SrPd2BiP (I4mm)

SrPd2BiP was built from SrPd2AsSb (I4mm; itself made from SrPd2As2 by substitution) by replacing Sb by P, then replacing As by Bi.

VASP relaxed the cell in r2SCAN, with PBE PAW potentials (P, Sr_sv, Pd, Bi_d), a 450 eV cutoff, Gaussian smearing of 0.1 eV. A copy was also relaxed with PBEsol (VASP) and the machine-learned potential MACE-MPA-0.

Computing times, on virtual CPUs of a shared Intel Xeon server
Method | k-points | One run
r2SCAN (VASP) | 9×9×9 | not given
r2SCAN (GPAW) | 9×9×9 | 7 min on 8 CPUs
PBEsol (VASP) | 9×9×9 | not given
r2SCAN+rVV10 (VASP) | 9×9×9 | not given
MACE-MPA-0 | n/a | under 1 s on 1 CPU
One run is the wall time to compute the 5-atom cell from scratch, at fixed geometry with those k-points, plus any analysis of its bands, orbitals and charges, which differs between methods.

The formation energy's elemental references include orthorhombic P. The density of states is a broadened average over interpolated bands, and can be 20% or more from the value at the Fermi level itself.

Method | Formation energy (eV/atom) | Volume per atom (Å³) | Density of states at E_F (states/eV per atom) | Highest phonon at Γ (cm⁻¹)
r2SCAN | −0.703 | 21.92 | 0.42 | n/a
PBEsol | −0.679 | 21.26 | 0.43 | 258
MACE-MPA-0 | −0.674 | 22.35 | n/a | 216

It has no band gap in r2SCAN.

At 0 K, PBEsol finds it unstable, with imaginary vibration at the zone centre (down to 46i cm⁻¹).

The crystal is tetragonal (I4mm). Its primitive cell in extended XYZ format, in Å:
5
Lattice="-2.233 2.233 -5.4956 -2.2329 -2.2329 -5.4956 -4.4658 0.0001 0" pbc="T T T"
Bi -4.466 0 -6.771
Sr -4.466 0 -10.882
Pd -2.233 0 -2.96
Pd -6.699 0 -8.455
P -4.466 0 -3.906